Relaxed structures from a DFT study of interstitial Cl in Ga2O3 (C2/m)

They can include metastable forms and reference structures, such as a clean host or a free molecule. Learned potentials proposed many of the starting structures, and made any amorphous part.

A periodic cell (ClGa32O48, charge -1), relaxed in r2SCAN:
81
Lattice="7.5168 1.5199 -5.6385 -6.1282 7.5993 -0.0024 4.7396 7.5993 5.6432" pbc="T T T"
O 3.42 6.089 -5.258
Ga 5.277 3.044 -4.593
Ga 5.3 6.098 -4.595
O 7.166 3.005 -4.34
O 1.06 7.569 -4.333
Ga 8.17 4.524 -4.001
Ga 2.071 6.077 -3.968
Ga 2.047 9.09 -3.977
O 4.893 1.504 -3.478
O 4.945 4.583 -3.445
O 4.993 7.667 -3.444
Cl 3.804 10.673 -3.254
O 2.589 3.015 -2.231
O 2.549 6.07 -2.202
O 8.67 7.598 -2.204
O 8.307 4.641 -2.147
O 2.29 9.002 -2.14
Ga 5.456 4.572 -1.678
Ga -0.769 6.021 -1.707
Ga -0.759 9.075 -1.713
Ga 5.351 7.639 -1.641
Ga 5.528 10.657 -1.635
O 0.208 7.538 -1.5
O 0.214 10.593 -1.465
O 0.278 4.544 -1.419
O 6.327 6.141 -1.305
O 6.416 9.091 -1.263
O 6.426 12.221 -1.267
Ga 2.208 4.533 -1.073
Ga 8.334 9.132 -1.065
Ga 2.173 1.521 -1.024
Ga 8.252 6.121 -1.009
Ga 2.08 7.553 -0.971
Ga 2.099 10.615 -1.011
O 4.105 4.564 -0.382
O -2.059 6.058 -0.367
O 10.193 9.116 -0.374
O 4.078 10.642 -0.368
O 4.065 13.688 -0.393
O 4.029 7.624 -0.344
O -2.053 9.108 -0.331
O 1.991 3.093 0.267
O 2.079 6.014 0.338
O -4.139 7.539 0.295
O 8.143 7.615 0.357
O 1.967 9.129 0.39
O 8.143 10.65 0.357
O 2.065 12.205 0.352
Ga 3.947 6.076 1.019
Ga -2.03 7.583 1.005
Ga 3.84 9.123 1.045
Ga -2.038 10.667 0.993
Ga 3.917 12.145 1.006
Ga 3.898 15.185 1.026
O -0.111 7.441 1.078
O -0.128 10.829 1.12
O -0.317 4.539 1.334
O 5.834 6.133 1.413
O 5.772 9.144 1.401
O 5.805 12.16 1.401
Ga 0.764 5.99 1.655
Ga 6.813 7.66 1.673
Ga 0.516 9.134 1.689
Ga 6.805 10.641 1.66
Ga 0.784 12.261 1.686
O 3.595 4.517 2.181
O 3.528 7.576 2.194
O -1.367 9.116 2.189
O 3.523 10.649 2.199
O 3.505 13.655 2.163
O 1.175 9.137 3.438
O 1.199 15.223 3.43
O 1.173 12.19 3.467
Ga 4.007 7.604 3.962
Ga 4.015 10.629 3.962
Ga -2.106 12.177 3.967
O 5.016 9.114 4.228
O -1.111 13.691 4.221
Ga 0.824 10.654 4.601
Ga 0.785 13.707 4.614
O 2.689 10.642 5.278

A periodic cell (ClGa32O48, charge +1), relaxed in r2SCAN:
81
Lattice="7.5168 1.5199 -5.6385 -6.1282 7.5993 -0.0024 4.7396 7.5993 5.6432" pbc="T T T"
O 3.422 6.101 -5.289
Ga 5.277 3.025 -4.603
Ga 5.266 6.11 -4.597
O 7.18 3.006 -4.317
O 1.083 7.598 -4.288
Ga 2.078 6.083 -3.993
Ga 2.077 9.113 -3.956
O 4.92 1.505 -3.454
O 4.981 4.569 -3.461
O 4.918 7.636 -3.441
Cl 3.737 11.423 -2.822
O 8.275 4.607 -2.266
O 2.622 3.047 -2.223
O 2.567 6.094 -2.228
O 8.729 7.585 -2.214
O 2.453 9.089 -2.157
Ga 5.473 4.564 -1.703
Ga -0.724 6.05 -1.689
Ga 5.383 7.604 -1.673
Ga -0.742 9.079 -1.693
O 0.298 4.548 -1.406
O 6.4 6.111 -1.364
O 0.256 7.569 -1.379
Ga 5.603 10.622 -1.423
O 6.477 9.051 -1.325
O 0.229 10.596 -1.35
O 6.47 12.21 -1.336
Ga 2.208 1.546 -1.054
Ga 2.221 4.579 -1.096
Ga 8.382 9.108 -1.054
Ga 8.29 6.139 -1.005
Ga 2.165 7.57 -1.028
Ga 2.084 10.544 -0.915
O 4.121 4.604 -0.414
O -2.054 6.095 -0.372
O 4.077 7.621 -0.352
O 10.227 9.113 -0.362
O 4.079 13.64 -0.415
O -2.037 9.141 -0.336
O 4.104 10.589 -0.285
O 2.032 3.1 0.262
O 2.055 6.071 0.335
O 8.157 10.649 0.341
O 2.041 12.151 0.315
O 8.184 7.602 0.359
O -4.079 7.656 0.396
O 2.011 9.084 0.399
Ga -2.083 10.738 0.902
Ga 3.97 6.119 1.009
Ga -2.161 7.567 0.99
Ga 3.924 12.147 1.032
Ga 3.93 15.192 1.032
Ga 3.913 9.11 1.078
O -0.345 4.651 1.304
O -0.226 10.694 1.341
Ga 0.524 3.079 1.382
O 5.877 6.121 1.369
O -0.272 7.591 1.36
O 5.834 9.145 1.389
O 5.829 12.155 1.367
Ga 0.747 6.096 1.656
Ga 6.853 7.641 1.676
Ga 0.666 9.132 1.693
Ga 6.849 10.653 1.676
Ga 0.747 12.21 1.677
O 3.677 4.602 2.14
O 3.568 7.597 2.212
O -2.173 9.105 2.247
O 3.511 10.645 2.201
O 3.553 13.666 2.173
O 1.214 12.189 3.442
O 1.162 9.129 3.451
O 1.192 15.226 3.451
Ga 4.02 10.642 3.946
Ga -2.076 12.182 3.935
Ga 4.054 7.611 3.979
O 5.041 9.141 4.26
O -1.081 13.694 4.273
Ga 0.856 10.671 4.594
Ga 0.812 13.703 4.595
O 2.719 10.647 5.289

A periodic cell (ClGa32O48, atomic moments summing to 0.9 μB), relaxed in r2SCAN:
81
Lattice="7.5168 1.5199 -5.6385 -6.1282 7.5993 -0.0024 4.7396 7.5993 5.6432" pbc="T T T"
O 3.424 6.083 -5.279
Ga 5.276 3.017 -4.619
Ga 5.282 6.077 -4.603
O 7.181 2.979 -4.34
O 1.076 7.584 -4.318
Ga 2.072 6.074 -3.991
Ga 2.077 9.091 -3.957
O 4.901 1.491 -3.489
O 4.992 4.552 -3.459
O 4.96 7.618 -3.45
Cl 3.83 11.246 -2.961
O 2.608 3.028 -2.244
O 8.075 4.615 -2.193
O 2.564 6.086 -2.229
O 8.676 7.571 -2.216
O 2.437 9.063 -2.157
Ga 5.509 4.552 -1.7
Ga -0.734 6.028 -1.716
Ga 5.343 7.616 -1.663
Ga -0.777 9.061 -1.722
O 0.243 7.555 -1.485
Ga 5.562 10.618 -1.518
O 0.298 4.544 -1.438
O 0.199 10.55 -1.364
O 6.329 6.138 -1.279
O 6.433 9.045 -1.26
O 6.444 12.206 -1.326
Ga 2.228 4.553 -1.103
Ga 8.344 9.103 -1.068
Ga 2.192 1.541 -1.04
Ga 8.248 6.117 -1.006
Ga 2.122 7.566 -1.007
Ga 2.073 10.573 -0.954
O 4.124 4.577 -0.414
O -2.054 6.06 -0.39
O -2.056 9.123 -0.351
O 10.201 9.103 -0.39
O 4.059 13.645 -0.432
O 4.039 7.627 -0.343
O 4.085 10.597 -0.306
O 1.997 3.098 0.253
O 2.077 6.036 0.314
O 8.146 10.64 0.342
O 2.042 12.166 0.338
O -4.063 7.618 0.403
O 8.162 7.595 0.358
O 1.962 9.107 0.391
Ga -2.084 10.716 0.921
Ga 3.97 6.107 0.997
Ga -2.099 7.529 0.97
Ga 3.917 12.131 1.014
Ga 3.917 15.174 1.01
O -0.168 7.471 1.14
Ga 3.858 9.117 1.067
O -0.33 4.592 1.28
O -0.207 10.757 1.267
O 5.857 6.124 1.415
O 5.793 9.132 1.414
O 5.815 12.154 1.367
Ga 0.566 3.034 1.52
Ga 0.78 6.018 1.641
Ga 6.835 7.648 1.682
Ga 0.514 9.105 1.672
Ga 6.815 10.638 1.655
Ga 0.764 12.228 1.686
O 3.636 4.592 2.143
O 3.538 7.585 2.202
O -1.679 8.978 2.18
O 3.507 10.644 2.211
O 3.528 13.652 2.152
O 1.099 9.107 3.417
O 1.192 12.18 3.457
O 1.191 15.218 3.458
Ga -2.09 12.175 3.934
Ga 4.037 7.599 3.963
Ga 4.031 10.629 3.956
O 5.034 9.115 4.25
O -1.091 13.687 4.264
Ga 0.833 10.644 4.58
Ga 0.801 13.696 4.609
O 2.697 10.622 5.263

A periodic cell (ClGa32O48, charge +1), relaxed in r2SCAN:
81
Lattice="7.5168 1.5199 -5.6385 -6.1282 7.5993 -0.0024 4.7396 7.5993 5.6432" pbc="T T T"
O 3.408 6.081 -5.307
Ga 5.304 3.017 -4.642
Ga 5.261 6.065 -4.589
O 7.201 3 -4.317
O 1.067 7.575 -4.306
Ga 8.155 4.539 -4.036
Ga 2.049 6.044 -4.027
Ga 2.067 9.085 -3.957
O 4.883 1.504 -3.508
O 4.899 4.525 -3.474
O 4.917 7.611 -3.464
Cl 4.094 11.146 -2.793
O 2.509 6.058 -2.248
O 8.718 7.553 -2.235
O 2.414 9.083 -2.158
O 2.269 12.135 -2.168
O 2.636 3.04 -2.117
Ga 5.432 4.59 -1.721
Ga -0.718 6.046 -1.689
Ga 5.36 7.661 -1.684
Ga -0.75 9.086 -1.747
O 0.297 4.54 -1.415
O 6.37 6.135 -1.41
O 0.241 7.575 -1.418
O 6.453 9.117 -1.404
O 0.19 10.617 -1.403
O 6.474 12.146 -1.389
Ga 8.369 9.082 -1.118
Ga 2.187 1.506 -1.003
Ga 2.191 4.584 -1.03
Ga 8.27 6.09 -1.022
Ga 2.141 7.569 -1.04
Ga 2.043 10.579 -0.945
Ga 5.802 10.628 -0.618
O 4.1 4.621 -0.411
O -2.067 6.044 -0.399
O 4.047 7.644 -0.356
O -2.047 9.097 -0.42
O 10.208 9.114 -0.385
O 4.067 13.616 -0.395
O 4.017 10.605 -0.164
O 2.032 3.067 0.335
O 2.036 6.069 0.33
O 8.162 7.591 0.326
O 8.074 10.631 0.309
O -4.093 7.612 0.378
O 1.95 9.099 0.385
O 1.989 12.169 0.351
Ga -2.153 7.507 0.927
Ga -2.097 10.726 0.851
Ga 3.944 6.124 1.009
Ga 3.913 15.17 0.994
Ga 3.795 9.131 1.133
Ga 3.826 12.134 1.105
O -0.334 4.548 1.324
O 5.84 6.152 1.342
O -0.267 7.534 1.295
O 5.848 9.24 1.274
O -0.243 10.7 1.287
O 5.839 12.055 1.273
Ga 0.711 6.034 1.642
Ga 6.822 7.673 1.631
Ga 0.583 9.112 1.687
Ga 0.675 12.227 1.665
Ga 6.966 10.652 1.812
O -2.073 9.083 2.047
O 3.648 4.584 2.123
O 3.567 7.599 2.213
O 3.553 13.671 2.181
O 3.467 10.644 2.29
O 1.183 9.109 3.415
O 1.184 12.187 3.417
O 1.123 15.22 3.418
Ga -2.12 12.094 3.921
Ga 4.056 7.571 3.979
Ga 4.033 10.619 4.014
O 5.044 9.106 4.24
O -1.119 13.631 4.251
Ga 0.855 10.663 4.536
Ga 0.774 13.681 4.575
O 2.681 10.613 5.291

A periodic cell (ClGa32O48, atomic moments summing to 0.9 μB), relaxed in r2SCAN:
81
Lattice="7.5168 1.5199 -5.6385 -6.1282 7.5993 -0.0024 4.7396 7.5993 5.6432" pbc="T T T"
O 3.438 6.065 -5.279
Ga 5.286 2.99 -4.603
Ga 5.316 5.995 -4.616
O 7.204 3.009 -4.35
O 1.043 7.507 -4.335
Ga 8.219 4.508 -3.986
Ga 2.093 6.029 -3.995
Ga 1.985 9.043 -4.037
O 4.944 1.46 -3.463
O 4.906 4.51 -3.466
O 4.984 7.503 -3.483
Cl 4.112 10.138 -3.158
O 2.604 2.998 -2.172
O 2.523 6.067 -2.206
O 8.686 7.575 -2.218
O 2.172 9.03 -2.18
O 2.456 12.135 -2.192
Ga 5.398 4.569 -1.705
Ga -0.722 5.996 -1.726
Ga 5.377 7.597 -1.688
Ga -0.723 9.066 -1.688
O 0.212 10.627 -1.495
O 0.286 4.505 -1.356
O 6.381 6.083 -1.381
Ga 5.585 10.688 -1.417
O 0.196 7.516 -1.346
O 6.427 9.072 -1.331
Ga 2.188 4.54 -1.061
Ga 8.297 6.065 -1.062
Ga 8.336 9.096 -1.068
Ga 2.197 1.476 -1.032
Ga 2.104 7.552 -0.997
Ga 2.079 10.613 -0.994
O 6.418 12.276 -1.05
O 4.068 4.605 -0.395
O -2.061 5.972 -0.428
O 4.032 7.63 -0.387
O 10.202 9.105 -0.384
O 4.062 13.665 -0.386
O -2.036 9.058 -0.299
O 4.062 10.63 -0.307
O -4.16 7.484 0.258
O 8.145 7.588 0.336
O 2.05 12.184 0.32
O 2.088 3.002 0.382
O 2.022 6.046 0.352
O 1.941 9.103 0.384
O 8.138 10.601 0.372
Ga -2.162 7.406 0.871
Ga -2.092 10.746 0.946
Ga 3.917 6.114 1.03
O -0.137 10.803 1.027
Ga 3.913 12.129 1.027
Ga 3.882 15.146 1.011
Ga 3.835 9.13 1.053
O -0.32 7.516 1.329
O -0.294 4.503 1.354
O 5.821 6.131 1.362
O 5.782 9.14 1.386
O 5.791 12.118 1.511
Ga 6.815 7.646 1.648
Ga 0.753 12.252 1.641
Ga 0.692 6.029 1.655
Ga 0.483 9.162 1.681
Ga 6.831 10.616 1.709
O 3.591 4.577 2.179
O 3.521 7.604 2.191
O 3.489 10.637 2.221
O 3.501 13.631 2.172
O -1.479 9.612 2.375
O 1.094 9.129 3.43
O 1.118 12.133 3.421
O 1.203 15.188 3.409
Ga 4.022 7.597 3.953
Ga 4.023 10.599 3.964
Ga -2.113 12.163 3.961
O 5.043 9.099 4.234
O -1.121 13.681 4.21
Ga 0.817 10.632 4.615
Ga 0.768 13.646 4.551
O 2.686 10.594 5.268

A periodic cell (ClGa32O48, atomic moments summing to 0.9 μB), relaxed in r2SCAN:
81
Lattice="7.5168 1.5199 -5.6385 -6.1282 7.5993 -0.0024 4.7396 7.5993 5.6432" pbc="T T T"
O 3.363 6.086 -5.263
Ga 5.323 3.057 -4.608
Ga 5.252 6.092 -4.593
O 1.246 7.745 -4.448
O 7.216 3.083 -4.255
Ga 8.208 4.601 -3.973
Ga 1.959 6.105 -3.962
Ga 2.16 9.216 -3.947
O 4.965 1.504 -3.458
O 4.914 4.557 -3.453
O 4.897 7.595 -3.415
O 2.568 3.027 -2.199
O 2.499 6.097 -2.203
O 8.72 7.572 -2.183
O 2.571 9.14 -2.177
O 2.595 12.159 -2.218
Ga 5.408 4.561 -1.686
Ga 5.417 7.569 -1.665
Ga -0.731 9.142 -1.678
Ga 5.387 10.56 -1.705
Ga -0.566 6.114 -1.497
O 6.427 6.063 -1.395
O 6.423 9.078 -1.38
O 0.279 10.648 -1.422
O 6.332 12.079 -1.387
O 0.305 4.528 -1.322
O 0.309 7.685 -1.257
Ga 2.214 4.558 -1.059
Ga 2.151 1.537 -1.029
Ga 8.324 6.051 -1.028
Ga 2.218 7.62 -1.024
Ga 8.326 9.088 -1.042
Ga 2.176 10.645 -1.041
O 4.075 4.557 -0.381
O 4.084 7.582 -0.36
O -2.063 9.108 -0.385
O 10.223 9.14 -0.373
O 4.088 10.596 -0.371
O 4.09 13.639 -0.352
O -2.047 6.087 -0.302
O 2.017 3.038 0.348
O -4.085 7.629 0.348
O 1.993 12.08 0.29
O 2.015 6.072 0.363
O 8.201 7.576 0.378
O 2.039 9.114 0.376
O 8.182 10.589 0.352
Ga 4.067 12.097 0.939
Ga 3.896 6.064 1.038
Ga -2.212 7.572 1.029
Ga 3.926 9.104 1.036
Ga -2.241 10.595 1.015
Ga 4.065 15.279 0.956
O 5.798 6.058 1.313
O 5.836 9.082 1.348
O -0.344 10.557 1.308
O 5.948 12.063 1.256
O -0.333 4.576 1.393
O -0.315 7.571 1.419
Ga 0.595 12.094 1.596
Ga 0.7 6.065 1.694
Ga 6.815 7.557 1.66
Ga 0.697 9.082 1.67
Ga 6.876 10.565 1.675
O 3.547 4.524 2.163
O 3.545 7.597 2.183
O -2.616 9.079 2.173
O 3.613 10.657 2.167
O 4.518 13.836 2.177
Cl 2.492 13.301 2.587
O 1.156 9.1 3.445
O 0.724 12.057 3.474
O 0.946 15.226 3.48
Ga 4.033 7.625 3.944
Ga -2.114 12.107 3.928
Ga 3.986 10.661 3.965
O -1.203 13.665 4.231
O 4.972 9.156 4.29
Ga 0.713 10.582 4.658
Ga 0.667 13.672 4.675
O 2.645 10.677 5.262

A periodic cell (ClGa32O48, charge -1), relaxed in r2SCAN:
81
Lattice="7.5168 1.5199 -5.6385 -6.1282 7.5993 -0.0024 4.7396 7.5993 5.6432" pbc="T T T"
O 3.449 6.094 -5.277
Ga 5.292 3.028 -4.621
Ga 5.313 6.073 -4.602
O 7.204 2.977 -4.354
O 1.092 7.587 -4.283
Ga 8.117 4.538 -4.024
Ga 2.108 6.083 -3.984
Ga 2.09 9.095 -3.967
O 4.921 1.486 -3.51
O 4.974 4.555 -3.459
O 4.992 7.611 -3.454
Cl 3.759 11.858 -2.503
O 2.598 3.032 -2.229
O 7.559 4.642 -2.187
O 2.597 6.115 -2.223
O 8.641 7.541 -2.223
O 2.533 9.133 -2.185
Ga 5.637 4.564 -1.716
Ga -0.699 6.02 -1.707
Ga 5.334 7.685 -1.664
Ga -0.8 9.022 -1.737
Ga 5.515 10.67 -1.636
O 0.282 7.549 -1.5
O 0.352 4.543 -1.433
O 6.433 9.118 -1.314
O 6.467 12.222 -1.311
O 0.15 10.458 -1.248
Ga 2.296 4.565 -1.086
O 6.223 6.247 -1.074
Ga 8.338 9.109 -1.074
Ga 2.208 1.543 -1.019
Ga 8.153 6.116 -1.016
Ga 2.147 7.602 -1.011
Ga 2.043 10.594 -0.99
O 4.165 4.557 -0.423
O -2.028 6.062 -0.389
O -2.06 9.082 -0.384
O 10.209 9.115 -0.412
O 4.077 13.714 -0.387
O 4.028 7.666 -0.342
O 4.142 10.573 -0.262
O 2.054 3.043 0.336
O 2.107 6.038 0.307
O 8.163 10.647 0.344
O 2.062 12.171 0.312
O -4.056 7.611 0.409
O 8.17 7.622 0.351
O 1.967 9.117 0.383
Ga 4.045 6.124 0.952
Ga -2.103 7.552 0.978
Ga -2.086 10.691 0.968
Ga 3.947 12.142 1
Ga 3.933 15.165 0.99
Ga 3.87 9.142 1.071
O -0.287 4.574 1.225
O -0.17 7.469 1.163
O -0.196 10.767 1.336
O 5.821 9.137 1.424
O 5.839 12.173 1.386
O 5.902 6.143 1.508
Ga 0.799 6.012 1.613
Ga 6.874 7.668 1.694
Ga 0.502 9.106 1.659
Ga 6.828 10.649 1.655
Ga 0.792 12.232 1.696
O 3.753 4.672 2.123
O -1.853 9.042 2.11
O 3.562 7.601 2.192
O 3.524 10.666 2.226
O 3.533 13.65 2.166
O 1.11 9.104 3.406
O 1.231 12.181 3.466
O 1.218 15.226 3.469
Ga 4.056 7.606 3.949
Ga -2.078 12.193 3.937
Ga 4.063 10.641 3.968
O 5.056 9.121 4.251
O -1.074 13.705 4.306
Ga 0.843 10.641 4.573
Ga 0.826 13.697 4.606
O 2.714 10.62 5.261

A periodic cell (ClGa32O48, charge -1), relaxed in r2SCAN:
81
Lattice="7.5168 1.5199 -5.6385 -6.1282 7.5993 -0.0024 4.7396 7.5993 5.6432" pbc="T T T"
O 3.411 6.112 -5.273
Ga 5.309 3.016 -4.634
Ga 5.296 6.059 -4.64
O 7.202 3.061 -4.26
O 1.046 7.624 -4.201
Ga 8.204 4.573 -3.968
Ga 2.061 9.135 -3.979
Ga 2.1 6.154 -3.939
O 4.898 4.535 -3.484
O 4.891 7.577 -3.495
O 4.881 1.549 -3.399
O 2.598 3.076 -2.161
O 2.576 6.121 -2.157
O 8.606 7.558 -2.153
O 2.586 9.115 -2.229
O 2.573 12.193 -2.214
Ga 5.395 4.504 -1.705
Ga -0.706 6.093 -1.675
Ga 5.326 7.527 -1.724
Ga -0.701 9.127 -1.663
Ga 5.656 10.684 -1.706
Ga 5.3 13.772 -1.636
O 6.376 6.032 -1.514
O 0.327 10.632 -1.451
O 0.292 7.608 -1.372
O 0.29 4.588 -1.325
O 6.302 8.975 -1.307
Ga 2.214 1.538 -1.052
Ga 2.273 10.644 -1.086
Ga 2.191 4.593 -1.017
Ga 8.234 6.07 -0.978
Ga 2.188 7.639 -1.006
Ga 8.18 9.062 -0.96
O 6.21 12.35 -1.028
O 4.071 4.556 -0.382
O -2.07 6.083 -0.398
O 4.061 7.591 -0.367
O -2.048 9.11 -0.368
O 4.157 10.652 -0.416
O 3.999 13.751 -0.316
O 10.246 9.061 -0.243
O 2.026 9.159 0.314
O 8.175 10.66 0.318
O 2.091 12.113 0.318
O 2.037 3.067 0.381
O 2.066 6.117 0.441
O -4.117 7.625 0.354
O 8.057 7.603 0.411
Ga 4.037 6.047 0.992
Ga -2.25 7.602 1.043
Ga 4.045 9.193 0.96
Ga -2.228 10.649 1.047
Ga 4.01 12.193 0.97
O 5.965 5.935 1.108
Ga 3.827 15.218 1.093
O -0.312 10.675 1.194
O -0.323 4.558 1.344
O -0.339 7.547 1.307
O 5.936 9.296 1.278
O 5.859 12.225 1.548
Ga 0.565 9.121 1.597
Ga 0.78 12.097 1.627
Ga 0.681 6.064 1.697
Ga 6.545 7.599 1.689
Ga 6.92 10.734 1.707
O 4.457 7.543 2.121
O 3.655 10.715 2.144
O 3.606 4.596 2.205
O -2.546 9.14 2.2
O 3.534 13.672 2.213
Cl 2.325 8.5 2.999
O 0.082 9.302 3.439
O 1.099 12.141 3.425
O 1.082 15.205 3.42
Ga 4.021 10.684 3.941
Ga 4.134 7.637 4.029
O 5.051 9.203 4.334
O -1.107 13.68 4.36
Ga 0.636 10.703 4.631
Ga 0.806 13.69 4.576
O 2.641 10.647 5.212

A periodic cell (ClGa64O96, charge -1), relaxed in r2SCAN:
161
Lattice="0 -12.1589 0 10.8679 0 5.6456 -2.7772 -6.0795 11.2817" pbc="T T T"
O -0.314 -7.58 1.343
O -0.303 -4.566 1.377
O -0.313 -1.544 1.352
Ga 0.68 -12.174 1.657
Ga 0.668 -9.114 1.655
Ga 0.696 -6.082 1.67
Ga 0.692 -3.048 1.67
O 3.61 -7.648 2.198
O 3.56 -4.562 2.208
O 3.621 -1.475 2.201
Cl 2.432 -10.603 2.396
O 1.162 -6.078 3.443
O 1.165 -3.057 3.442
O 0.877 -12.269 3.507
O 0.801 -9.022 3.515
Ga 4.163 -10.643 4.003
Ga 4.026 -7.595 3.991
Ga 4.022 -4.564 3.981
Ga 4.027 -1.53 3.997
O 5.027 -6.077 4.261
O 5.026 -3.05 4.26
O 5.05 -12.212 4.38
O 5.051 -9.072 4.364
Ga 0.741 -13.736 4.648
Ga 6.966 -12.165 4.589
Ga 0.753 -10.65 4.623
Ga 6.967 -9.118 4.592
Ga 6.934 -6.074 4.613
Ga 0.794 -4.567 4.589
Ga 6.933 -3.049 4.614
Ga 0.732 -7.554 4.655
O 2.677 -13.685 5.284
O 8.823 -12.173 5.289
O 2.711 -10.641 5.286
O 8.826 -9.116 5.291
O 2.672 -7.606 5.276
O 8.825 -6.07 5.294
O 2.687 -4.565 5.285
O 8.826 -3.053 5.294
O 0.633 -12.158 6.041
O 6.777 -10.641 6.006
O 0.635 -9.125 6.046
O 6.778 -7.595 6.005
O 0.624 -6.067 6.007
O 6.76 -4.565 5.998
O 0.624 -3.057 6.003
O 6.774 -1.538 6.005
Ga 2.525 -12.155 6.683
Ga 8.648 -10.644 6.704
Ga 2.527 -9.137 6.68
Ga 8.653 -7.594 6.696
Ga 2.527 -6.093 6.682
Ga 8.659 -4.564 6.685
Ga 2.528 -3.039 6.684
Ga 8.653 -1.532 6.692
O -1.687 -13.679 7.042
O 10.536 -10.649 6.975
O 4.435 -9.125 7.048
O 4.439 -6.087 6.987
O -1.726 -4.563 7.014
O 4.44 -3.049 6.991
O 4.433 -12.166 7.055
O -1.693 -10.639 7.064
O -1.686 -7.605 7.061
Ga -0.714 -15.216 7.314
Ga 5.437 -13.69 7.311
Ga -0.695 -12.158 7.342
Ga 5.436 -10.646 7.309
Ga -0.687 -9.125 7.349
Ga 5.437 -7.602 7.309
Ga -0.713 -6.067 7.32
Ga 5.431 -4.568 7.318
O 2.169 -13.678 7.839
O 2.166 -7.613 7.836
O 8.277 -6.071 7.842
O 2.144 -4.566 7.816
O 8.278 -3.056 7.84
O 8.294 -12.176 7.852
O 2.176 -10.646 7.864
O 8.312 -9.113 7.858
O -0.193 -15.215 9.066
O 5.922 -13.7 9.081
O -0.214 -12.16 9.109
O 5.935 -10.647 9.075
O -0.21 -9.124 9.116
O 5.926 -7.592 9.077
O -0.195 -6.068 9.074
O 5.929 -4.57 9.082
Ga 2.667 -13.678 9.607
Ga 8.783 -12.187 9.622
Ga 2.662 -10.646 9.631
Ga 8.807 -9.107 9.627
Ga 2.663 -7.619 9.604
Ga 8.706 -6.051 9.621
Ga 2.633 -4.569 9.578
Ga 8.717 -3.074 9.618
O 3.653 -15.216 9.784
O 3.654 -6.081 9.771
O 3.66 -12.163 9.924
O 3.666 -9.129 9.909
O 9.753 -4.564 9.903
O 9.698 -13.739 9.967
O 9.717 -10.657 9.97
O 9.682 -7.538 9.995
Ga -0.577 -13.694 10.241
Ga 5.579 -12.166 10.231
Ga 5.586 -9.126 10.228
Ga -0.576 -7.589 10.249
Ga -0.588 -16.718 10.259
Ga 5.527 -15.22 10.265
Ga -0.572 -10.644 10.271
Ga 5.521 -6.078 10.271
O 1.325 -16.723 10.938
O 7.414 -15.22 10.944
O 1.331 -13.666 10.915
O 7.459 -12.154 10.934
O 1.328 -10.646 10.943
O 7.466 -9.138 10.934
O 1.332 -7.624 10.915
O 7.408 -6.064 10.951
O -0.773 -15.137 11.565
O 5.445 -13.632 11.616
O 5.394 -10.643 11.636
O 5.448 -7.656 11.61
O -0.755 -6.142 11.585
O 5.334 -4.56 11.645
O -0.732 -12.158 11.66
O -0.731 -9.126 11.663
Ga 1.333 -15.178 12.291
Ga 7.291 -13.677 12.321
Ga 1.162 -12.166 12.331
Ga 7.28 -10.643 12.321
Ga 1.161 -9.118 12.333
Ga 7.296 -7.611 12.32
Ga 1.344 -6.108 12.291
Ga 7.205 -4.564 12.346
O 3.246 -15.034 12.385
O 3.26 -6.253 12.364
O 3.065 -12.138 12.684
O 3.068 -9.144 12.671
Ga 4.16 -7.686 12.948
Ga 3.881 -16.723 12.959
Ga 4.157 -13.6 12.952
Ga 4.077 -10.64 12.957
O 1.987 -16.74 13.46
O 6.897 -15.185 13.493
O 6.902 -12.156 13.491
O 6.901 -9.128 13.491
O 6.895 -6.102 13.493
O 4.53 -16.721 14.712
O 4.546 -13.661 14.737
O 4.537 -10.64 14.734
O 4.539 -7.622 14.734
Ga 7.382 -15.197 15.263
Ga 7.377 -12.157 15.263
Ga 7.378 -9.13 15.263
Ga 7.382 -6.091 15.262
O 8.377 -16.724 15.525
O 8.377 -13.674 15.528
O 8.378 -7.612 15.539
O 8.385 -10.643 15.566
